Relaxed structures: BaTiO3

The crystal structure of BaTiO3 was changed from P4mm to Pm-3m, Amm2 or R3m. The composition was held, and the atoms and the lattice relaxed within each structure's symmetry.

BaTiO3 (P4mm), relaxed in LDA (VASP):
{"group": "P4mm", "cell": {"a": 3.943, "c": 3.994}, "sites": [["Ba", "1b", 0.5, 0.5, 0.5789], ["O", "1a", 0, 0, 0.5579], ["O", "2c", 0, 0.5, 0.0656], ["Ti", "1a", 0, 0, 0.0919]]}
